Orthorhombic ScPb2BiO6 from first principles

This crystal was modelled from ScPb2SbO6 (Imm2) by replacing Sb by Bi.

How was it computed?
The geometry is from PBE (GPAW, 800 eV cutoff) under symmetry constraints. Single-point runs followed with r2SCAN (VASP). Values from the machine-learned potential MACE-MPA-0+D3(BJ) follow a separate relaxation.

Computing times, on virtual CPUs of a shared server
Method | k-points | One run
PBE (GPAW) | 6×6×6 | 2.9 min on 8 CPUs
r2SCAN (VASP) | 6×6×6 | not given
MACE-MPA-0+D3(BJ) | n/a | under 1 s on 1 CPU
One run is the wall time to compute the 10-atom cell from scratch, at fixed geometry with those k-points, plus any analysis of its bands, orbitals and charges, which differs between methods.

A machine-learned potential finds that this structure, once disturbed, distorts and gains at least 14 meV per atom. Spin-orbit coupling is left out of the properties listed below, though the crystal holds Bi and Pb.

Where are the atoms?
The crystal is orthorhombic (Imm2). Its primitive cell in POSCAR format:
ScPb2BiO6
1.0
-4.1774 -3.0421 -2.9658
4.1774 -3.0421 2.9658
-4.1774 3.0421 2.9658
O Sc Bi Pb
6 1 1 2
Direct
0.7231 0.9509 0.2278
0.7231 0.4953 0.7722
0.7215 0.9689 0.7527
0.2381 0.9759 0.7378
0.2381 0.5003 0.2622
0.2162 0.9689 0.2473
0.0297 0.0297 0
0.5041 0.0041 0.5
0.3411 0.5778 0.7633
0.8145 0.5778 0.2367

What does the calculation predict?
Band gap (eV): PBE gives 1.53, r2SCAN gives 1.82
Formation energy (eV/atom): PBE gives −1.597, MACE-MPA-0+D3(BJ) gives −1.836
Volume per atom (Å³): PBE gives 15.08, MACE-MPA-0+D3(BJ) gives 14.80
Harmonic-mean electron mass (m_e): PBE gives 0.665

In PBE the valence edge is mainly O p and Pb s; the conduction edge is mainly O p and Bi s.

What is known of its stability?
At 0 K, MACE-MPA-0+D3(BJ) finds it unstable, with imaginary vibration at the zone centre (down to 108i cm⁻¹).